Relaxed structures: Au2Zn2In

Films of Au2Zn2In with (100) faces were cut to different thicknesses. Each has the bulk's composition, and bare surfaces. Indices refer to the conventional cell of the ordered crystal (P4/mbm). The in-plane lattice was held at the bulk's, and all atoms relaxed.

Au2Zn2In (P4/mbm), relaxed in PBEsol+SOC (our DFT code):
{"group": "P4/mbm", "cell": {"a": 7.809, "c": 2.859}, "sites": [["Au", "4g", 0.1683, 0.6683, 0], ["In", "2a", 0, 0, 0], ["Zn", "4h", 0.1273, 0.3727, 0.5]]}

Au2Zn2In (P4/mbm), relaxed in r2SCAN+SOC (our DFT code):
{"group": "P4/mbm", "cell": {"a": 7.917, "c": 2.847}, "sites": [["Au", "4g", 0.1715, 0.6715, 0], ["In", "2a", 0, 0, 0], ["Zn", "4h", 0.1243, 0.3757, 0.5]]}

The (100) surface of Au2Zn2In (P4/mbm), 3.9 Å film, relaxed in r2SCAN (our DFT code):
5
Lattice="7.8855 0 0 0 2.8847 0 0 0 15.6188" pbc="T T F"
Au 6.595 0 6.68
Zn 1.01 1.442 6.689
In 3.943 0 7.809
Au 1.291 0 8.939
Zn 6.875 1.442 8.929

The (100) surface of Au2Zn2In (P4/mbm), 3.9 Å film, relaxed in PBEsol (GPAW):
5
Lattice="7.7956 0 0 0 2.8927 0 0 0 15.6188" pbc="T T F"
Au 6.493 0 6.688
Zn 0.971 1.446 6.709
In 3.898 0 7.809
Au 1.302 0 8.931
Zn 6.825 1.446 8.909

The (100) surface of Au2Zn2In (P4/mbm), 3.9 Å film, relaxed in PBEsol+SOC (our DFT code):
5
Lattice="7.811 0 0 0 2.8575 0 0 0 15.6188" pbc="T T F"
Au 6.479 0 6.713
Zn 0.928 1.429 6.689
In 3.906 0 7.809
Au 1.332 0 8.906
Zn 6.883 1.429 8.93

The (100) surface of Au2Zn2In (P4/mbm), 3.9 Å film, relaxed in r2SCAN+SOC (our DFT code):
5
Lattice="7.9158 0 0 0 2.848 0 0 0 15.6188" pbc="T T F"
Au 6.584 0 6.698
Zn 0.969 1.424 6.665
In 3.958 0 7.809
Au 1.331 0 8.921
Zn 6.947 1.424 8.954

The (100) surface of Au2Zn2In (P4/mbm), 7.8 Å film, relaxed in r2SCAN (our DFT code):
10
Lattice="7.8855 0 0 0 2.8847 0 0 0 19.5182" pbc="T T F"
Au 6.929 0 6.641
Zn 1.274 1.442 7.142
In 4.004 0 7.164
Zn 6.633 1.442 8.867
Au 0.875 0 9.496
Au 4.818 0 10.022
Zn 2.69 1.442 10.651
In 0.061 0 12.354
Zn 5.216 1.442 12.376
Au 2.986 0 12.877

The (100) surface of Au2Zn2In (P4/mbm), 7.8 Å film, relaxed in PBEsol (GPAW):
10
Lattice="7.7956 0 0 0 2.8927 0 0 0 19.5182" pbc="T T F"
Au 6.841 0 6.655
Zn 1.271 1.446 7.129
In 3.958 0 7.246
Zn 6.54 1.446 8.859
Au 0.879 0 9.445
Au 4.777 0 10.073
Zn 2.642 1.446 10.66
In 0.06 0 12.272
Zn 5.169 1.446 12.389
Au 2.943 0 12.863

The (100) surface of Au2Zn2In (P4/mbm), 7.8 Å film, relaxed in PBEsol+SOC (our DFT code):
10
Lattice="7.811 0 0 0 2.8575 0 0 0 19.5182" pbc="T T F"
Au 6.862 0 6.67
Zn 1.268 1.429 7.123
In 3.98 0 7.247
Zn 6.545 1.429 8.877
Au 0.872 0 9.437
Au 4.778 0 10.081
Zn 2.64 1.429 10.641
In 0.074 0 12.271
Zn 5.174 1.429 12.395
Au 2.956 0 12.848

The (100) surface of Au2Zn2In (P4/mbm), 7.8 Å film, relaxed in r2SCAN+SOC (our DFT code):
10
Lattice="7.9158 0 0 0 2.848 0 0 0 19.5182" pbc="T T F"
Au 6.958 0 6.638
Zn 1.278 1.424 7.143
In 4.028 0 7.161
Zn 6.654 1.424 8.873
Au 0.871 0 9.498
Au 4.829 0 10.02
Zn 2.697 1.424 10.645
In 0.071 0 12.357
Zn 5.236 1.424 12.375
Au 3 0 12.88

The (100) surface of Au2Zn2In (P4/mbm), 11.7 Å film, relaxed in r2SCAN (our DFT code):
15
Lattice="7.8855 0 0 0 2.8847 0 0 0 23.4175" pbc="T T F"
Au 6.892 0 6.679
Zn 1.238 1.442 6.866
In 4.056 0 7.38
Zn 6.937 1.442 8.936
Au 1.418 0 9.183
Au 5.154 0 10.258
Zn 2.947 1.442 10.78
In 0 0 11.709
Zn 4.938 1.442 12.638
Au 2.732 0 13.159
Au 6.467 0 14.234
Zn 0.949 1.442 14.482
In 3.829 0 16.037
Zn 6.647 1.442 16.551
Au 0.993 0 16.738

The (100) surface of Au2Zn2In (P4/mbm), 11.7 Å film, relaxed in PBEsol (GPAW):
15
Lattice="7.7956 0 0 0 2.8927 0 0 0 23.4175" pbc="T T F"
Au 6.769 0 6.714
Zn 1.195 1.446 6.873
In 3.99 0 7.49
Zn 6.854 1.446 8.957
Au 1.391 0 9.176
Au 5.093 0 10.294
Zn 2.887 1.446 10.789
In 0 0 11.709
Zn 4.909 1.446 12.628
Au 2.703 0 13.124
Au 6.404 0 14.241
Zn 0.942 1.446 14.461
In 3.806 0 15.928
Zn 6.6 1.446 16.545
Au 1.026 0 16.703

The (100) surface of Au2Zn2In (P4/mbm), 11.7 Å film, relaxed in PBEsol+SOC (our DFT code):
15
Lattice="7.811 0 0 0 2.8575 0 0 0 23.4175" pbc="T T F"
Au 6.775 0 6.719
Zn 1.18 1.429 6.874
In 4.003 0 7.493
Zn 6.86 1.429 8.961
Au 1.384 0 9.175
Au 5.114 0 10.314
Zn 2.905 1.429 10.765
In 0 0 11.709
Zn 4.906 1.429 12.652
Au 2.697 0 13.104
Au 6.427 0 14.242
Zn 0.951 1.429 14.457
In 3.808 0 15.925
Zn 6.631 1.429 16.544
Au 1.036 0 16.699

The (100) surface of Au2Zn2In (P4/mbm), 11.7 Å film, relaxed in r2SCAN+SOC (our DFT code):
15
Lattice="7.9158 0 0 0 2.848 0 0 0 23.4175" pbc="T T F"
Au 6.939 0 6.667
Zn 1.264 1.424 6.867
In 4.104 0 7.379
Zn 6.971 1.424 8.93
Au 1.422 0 9.188
Au 5.184 0 10.258
Zn 2.97 1.424 10.774
In 0 0 11.709
Zn 4.946 1.424 12.643
Au 2.732 0 13.16
Au 6.494 0 14.23
Zn 0.945 1.424 14.487
In 3.812 0 16.039
Zn 6.652 1.424 16.55
Au 0.976 0 16.75
